Relaxed structures: In4Ga3P2As5

One point defect at a time was put into In4Ga3P2As5: As vacancy (site 4 of 5); In vacancy (site 3 of 4); P interstitial. The perfect cell has 42 atoms. Its lattice was held, and the atoms relaxed.

A neutral As vacancy (site 4 of 5) in In4Ga3P2As5 (R3m), 42-atom cell, spin-polarized, relaxed in r2SCAN:
41
Lattice="6.2114 -3.5862 0 -6.2114 -3.5862 0 2.0705 -1.1954 -23.8146" pbc="T T T"
In -0.02 -4.793 -21.4
In 4.141 -4.759 -21.4
In 2.089 -1.206 -21.395
As -2.069 -3.585 -20.387
As 2.07 -3.588 -20.387
As 6.211 -3.586 -20.385
In -2.053 -4.017 -17.738
In 2.453 -3.386 -17.738
In 5.813 -3.356 -17.738
As 2.066 -5.993 -17.008
As 0.011 -2.379 -17.008
Ga 2.07 -5.979 -14.588
Ga 0.001 -2.389 -14.588
Ga 4.139 -2.39 -14.136
As 0.026 -4.766 -13.715
As 4.14 -4.812 -13.715
As 2.043 -1.18 -13.71
In 0.002 -4.779 -11.04
In 4.14 -4.784 -11.04
In 2.067 -1.193 -11.035
As 6.207 -3.584 -10.05
As -2.07 -3.588 -10.05
As 2.072 -3.585 -10.05
Ga -2.07 -3.584 -7.578
Ga 2.069 -3.588 -7.578
Ga 6.212 -3.587 -7.578
P 2.07 -5.978 -6.889
P 0.001 -2.39 -6.889
P 4.141 -2.391 -6.893
In 2.07 -5.978 -4.31
In 0.001 -2.39 -4.31
In 4.139 -2.39 -4.313
As -0.001 -4.782 -3.325
As 4.141 -4.781 -3.325
As 2.07 -1.195 -3.317
Ga 0 -4.782 -0.86
Ga 4.142 -4.781 -0.86
Ga 2.071 -1.196 -0.85
P -2.063 -3.582 -0.165
P 2.071 -3.595 -0.165
P 6.205 -3.583 -0.162

A neutral As vacancy (site 4 of 5) in In4Ga3P2As5 (R3m), 42-atom cell, spin-polarized, relaxed in PBEsol:
41
Lattice="6.1922 -3.5751 0 -6.1922 -3.5751 0 2.0641 -1.1917 -23.7404" pbc="T T T"
In -0.027 -4.78 -21.327
In 4.126 -4.736 -21.327
In 2.095 -1.209 -21.323
As -2.063 -3.568 -20.299
As 2.059 -3.58 -20.299
As 6.197 -3.578 -20.309
In -2.045 -4.031 -17.659
In 2.469 -3.363 -17.659
In 5.796 -3.346 -17.672
As 2.065 -5.972 -16.966
As 0.013 -2.378 -16.966
Ga 2.06 -5.959 -14.543
Ga -0.002 -2.379 -14.543
Ga 4.122 -2.38 -14.17
As 4.124 -4.795 -13.687
As 0.023 -4.749 -13.687
As 2.033 -1.174 -13.679
In -0.006 -4.768 -11.02
In 4.126 -4.761 -11.02
In 2.066 -1.193 -11.014
As -2.065 -3.572 -10.024
As 2.061 -3.576 -10.024
As 6.19 -3.574 -10.024
Ga -2.064 -3.572 -7.552
Ga 2.061 -3.577 -7.552
Ga 6.193 -3.576 -7.552
P 2.063 -5.959 -6.869
P 0 -2.382 -6.869
P 4.127 -2.383 -6.876
In 2.063 -5.959 -4.301
In 0 -2.382 -4.301
In 4.126 -2.382 -4.306
As -0.002 -4.767 -3.31
As 4.128 -4.765 -3.31
As 2.064 -1.191 -3.301
Ga 0 -4.768 -0.846
Ga 4.129 -4.766 -0.846
Ga 2.064 -1.192 -0.835
P -2.056 -3.57 -0.156
P 2.064 -3.584 -0.156
P 6.186 -3.571 -0.153

A neutral In vacancy (site 3 of 4) in In4Ga3P2As5 (R3m), 42-atom cell, relaxed in r2SCAN:
41
Lattice="6.2114 -3.5862 0 -6.2114 -3.5862 0 2.0705 -1.1954 -23.8146" pbc="T T T"
In 4.138 -4.896 -21.356
In -4.044 -4.721 -21.356
In -0.099 -4.724 -21.353
As 2.069 -3.583 -20.409
As 6.208 -3.586 -20.409
As -2.072 -3.585 -20.076
In 2.07 -3.58 -17.732
In 6.206 -3.589 -17.732
As 2.368 -6.149 -16.976
As -2.071 -5.612 -16.979
As -0.316 -2.573 -16.979
Ga -2.066 -5.958 -14.544
Ga 2.096 -5.991 -14.534
Ga -0.014 -2.404 -14.544
As 0.014 -4.789 -13.718
As 4.146 -4.772 -13.716
As 2.064 -1.205 -13.716
In 0.008 -4.786 -11.072
In 4.142 -4.773 -11.071
In 2.064 -1.201 -11.071
As -2.07 -3.586 -10.067
As 0.001 -7.172 -10.047
As 2.071 -3.588 -10.047
Ga 0.003 -7.173 -7.59
Ga -2.068 -3.587 -7.602
Ga 2.072 -3.588 -7.59
P -2.069 -5.977 -6.886
P 2.074 -5.979 -6.881
P 0.001 -2.392 -6.886
In -2.071 -5.975 -4.313
In 2.072 -5.978 -4.304
In -0.002 -2.391 -4.313
As -0.003 -4.78 -3.304
As 4.143 -4.779 -3.304
As 2.069 -1.199 -3.304
Ga -4.142 -4.78 -0.831
Ga 0.001 -4.782 -0.831
Ga 4.139 -4.782 -0.831
P 0.005 -7.168 -0.136
P -2.078 -3.582 -0.135
P 2.069 -3.593 -0.136

A neutral In vacancy (site 3 of 4) in In4Ga3P2As5 (R3m), 42-atom cell, relaxed in PBEsol:
41
Lattice="6.1922 -3.5751 0 -6.1922 -3.5751 0 2.0641 -1.1917 -23.7404" pbc="T T T"
In 4.126 -4.905 -21.26
In -4.01 -4.696 -21.26
In -0.12 -4.697 -21.258
As 2.063 -3.573 -20.332
As 6.19 -3.575 -20.332
As -2.066 -3.574 -19.897
In 2.065 -3.572 -17.664
In 6.19 -3.577 -17.664
As 2.422 -6.165 -16.978
As -2.062 -5.533 -16.98
As -0.368 -2.598 -16.98
Ga 2.09 -5.973 -14.535
Ga -2.062 -5.932 -14.541
Ga -0.022 -2.399 -14.541
As 0.016 -4.776 -13.707
As 4.13 -4.751 -13.708
As 2.051 -1.202 -13.708
In 0.01 -4.773 -11.068
In 4.13 -4.755 -11.069
In 2.055 -1.199 -11.069
As 0.002 -7.15 -10.02
As -2.065 -3.575 -10.046
As 2.065 -3.576 -10.02
Ga 0.003 -7.15 -7.558
Ga -2.064 -3.575 -7.576
Ga 2.065 -3.577 -7.558
P -2.063 -5.957 -6.867
P 2.067 -5.96 -6.857
P 0 -2.385 -6.867
In -2.064 -5.956 -4.301
In 2.066 -5.959 -4.286
In -0.002 -2.384 -4.301
As -0.004 -4.764 -3.274
As 4.133 -4.762 -3.274
As 2.063 -1.198 -3.274
Ga -0.001 -4.766 -0.796
Ga 4.128 -4.766 -0.797
Ga 2.063 -1.191 -0.797
P 0.01 -7.144 -0.107
P -2.075 -3.569 -0.107
P 2.063 -3.587 -0.107

A neutral P interstitial in In4Ga3P2As5 (R3m), 42-atom cell, spin-polarized, relaxed in r2SCAN:
43
Lattice="6.2114 -3.5862 0 -6.2114 -3.5862 0 2.0705 -1.1954 -23.8146" pbc="T T T"
In -4.149 -4.756 -21.435
In 0.001 -4.751 -21.449
In 4.154 -4.756 -21.432
As -2.071 -3.568 -20.459
As 2.073 -3.567 -20.463
As 0.003 -7.14 -20.449
In -2.07 -3.618 -17.843
In 2.067 -3.617 -17.849
In 6.215 -3.613 -17.837
As 2.075 -6.007 -16.865
As -0.001 -2.422 -16.868
As 4.138 -2.428 -16.872
Ga 2.073 -6.032 -14.427
Ga 4.138 -2.457 -14.436
Ga -0.005 -2.447 -14.43
As -0.01 -4.846 -13.685
As 2.075 -1.259 -13.684
As 4.14 -4.845 -13.647
In 0.001 -4.89 -11.062
In 2.061 -1.302 -11.06
In 4.139 -4.92 -11.006
As 2.054 -3.693 -10.081
As 6.22 -3.692 -10.076
As -2.074 -3.729 -10.031
Ga 1.788 -3.761 -7.668
Ga 6.484 -3.761 -7.662
Ga -2.076 -3.45 -7.612
P 2.13 -5.995 -6.916
P -0.069 -2.412 -6.916
P -1.015 -5.675 -6.669
P 3.071 -2.086 -6.675
In 2.06 -5.934 -4.351
In 0.018 -2.349 -4.352
In -2.061 -5.892 -4.156
As 4.145 -4.755 -3.352
As -4.177 -4.704 -3.273
As 0.049 -4.701 -3.268
Ga 4.145 -4.724 -0.886
Ga -4.159 -4.705 -0.839
Ga 0.028 -4.704 -0.834
P -0.01 -7.105 -0.172
P -2.067 -3.524 -0.188
P 2.091 -3.518 -0.168

A neutral P interstitial in In4Ga3P2As5 (R3m), 42-atom cell, spin-polarized, relaxed in PBEsol:
43
Lattice="6.1922 -3.5751 0 -6.1922 -3.5751 0 2.0641 -1.1917 -23.7404" pbc="T T T"
In -4.138 -4.743 -21.378
In 0 -4.738 -21.394
In 4.144 -4.744 -21.374
As 0.003 -7.117 -20.387
As -2.065 -3.559 -20.4
As 2.067 -3.559 -20.405
In -2.063 -3.609 -17.795
In 2.062 -3.606 -17.802
In 6.197 -3.602 -17.786
As 2.071 -5.988 -16.813
As 0 -2.416 -16.818
As 4.126 -2.422 -16.819
Ga 2.066 -6.015 -14.378
Ga 4.123 -2.453 -14.385
Ga -0.006 -2.442 -14.381
As -0.011 -4.832 -13.644
As 4.126 -4.833 -13.602
As 2.067 -1.256 -13.643
In 0.007 -4.876 -11.03
In 4.126 -4.919 -10.972
In 2.05 -1.3 -11.029
As 2.055 -3.683 -10.051
As -2.067 -3.731 -9.997
As 6.195 -3.682 -10.047
Ga 1.794 -3.732 -7.641
Ga 6.451 -3.734 -7.637
Ga -2.072 -3.444 -7.584
P 2.118 -5.972 -6.897
P -0.067 -2.401 -6.897
P -0.993 -5.614 -6.616
P 3.04 -2.036 -6.617
In 2.05 -5.923 -4.346
In 0.021 -2.349 -4.347
In -2.055 -5.889 -4.143
As 4.132 -4.757 -3.342
As -4.166 -4.695 -3.263
As 0.05 -4.693 -3.257
Ga 4.133 -4.71 -0.879
Ga -4.147 -4.691 -0.828
Ga 0.03 -4.69 -0.824
P -0.011 -7.083 -0.175
P -2.059 -3.515 -0.193
P 2.087 -3.507 -0.171
